Computed properties of WCrP2 (Imm2)

This crystal was modelled from WMoP2 (Imm2; itself made from MoP by substitution) by replacing Mo by Cr.

How was it computed?
Structure relaxed by PBEsol in the program VASP.

Computing times, on virtual CPUs of a shared server
Method | k-points | One run
PBEsol (VASP) | 13×13×13 | 2 min on 1 CPU
One run is the wall time to compute the 4-atom cell from scratch, at fixed geometry with those k-points, plus any analysis of its bands, orbitals and charges, which differs between methods.

The density of states is a broadened average over interpolated bands, and can be 20% or more from the value at the Fermi level itself. The properties listed below are for a state with no moment on Cr. The formation energy's elemental references include orthorhombic P. The Fermi velocity is from interpolated bands, which at times puts it 10 to 20% too low.

Where are the atoms?
The crystal is orthorhombic (Imm2). Its primitive cell in POSCAR format:
WCrP2
1.0
-1.5766 3.0982 2.7142
1.5766 -3.0982 2.7142
1.5766 3.0982 -2.7142
P Cr W
2 1 1
Direct
0.5919 0.3344 0.2574
0.077 0.3344 0.7426
0.0051 0.0051 0
0.4928 0.9928 0.5

What does the calculation predict?
Property | PBEsol
Formation energy (eV/atom) | −0.508
Volume per atom (Å³) | 13.26
Density of states at E_F (states/eV per atom) | 0.54
Mean Fermi velocity (10⁵ m/s) | 4.1

It has no band gap in PBEsol, and the states at the Fermi level are mainly Cr d and W d. The machine-learned potential SevenNet-0 has no result, as it relaxes the crystal to another structure.